Monoclinic Ta4Co7Cu from first principles

The starting structure is that of TaCo2 (Fd-3m), with 1/8 of the Co replaced by Cu in one ordered arrangement.

Method
PBEsol: plane-wave DFT (GPAW), gave the structure
MACE-MPA-0: machine-learned potential, relaxed for itself
SCAN: meta-GGA DFT (VASP), relaxed for itself

Computing times, on virtual CPUs of a shared server
Method | k-points | One run
PBEsol (GPAW) | 7×7×4 | 3.3 min on 8 CPUs
SCAN (VASP) | 7×7×4 | not given
MACE-MPA-0 | n/a | under 1 s on 1 CPU
One run is the wall time to compute the 12-atom cell from scratch, at fixed geometry with those k-points, plus any analysis of its bands, orbitals and charges, which differs between methods.

The density of states is a broadened average over interpolated bands, and can be 20% or more from the value at the Fermi level itself. The properties listed below are for a state with no moment on Co. The k-mesh alone can make changes of about 3% in the density of states, so its trend here is hardly resolved.

Structure
The crystal is monoclinic (C2/m). Its primitive cell in POSCAR format:
Ta4Co7Cu
1.0
-2.3704 -1.3715 3.8236
2.3704 -1.3715 3.8236
0 8.2025 -0.0006
Co Cu Ta
7 1 4
Direct
0 0.5 0
0.5 0 0
0.2474 0.2474 0.7492
0.5 0 0.5
0 0.5 0.5
0.7526 0.7526 0.2508
0 0 0.5
0.5 0.5 0
0.9386 0.9386 0.8084
0.562 0.562 0.6839
0.438 0.438 0.3161
0.0614 0.0614 0.1916

Stability
At 0 K, MACE-MPA-0 finds no imaginary vibration in a supercell of 48 atoms.

Properties
Formation energy (eV/atom): PBEsol gives −0.204, MACE-MPA-0 gives −0.168
Volume per atom (Å³): PBEsol gives 12.39, MACE-MPA-0 gives 12.81, SCAN gives 12.27
Bulk modulus (GPa): MACE-MPA-0 gives 231
Density of states within 0.4 eV of E_F (states/eV per atom): PBEsol gives 1.35, SCAN gives 1.17

It has no band gap in PBEsol, and the states at the Fermi level are mainly Co d and Ta d.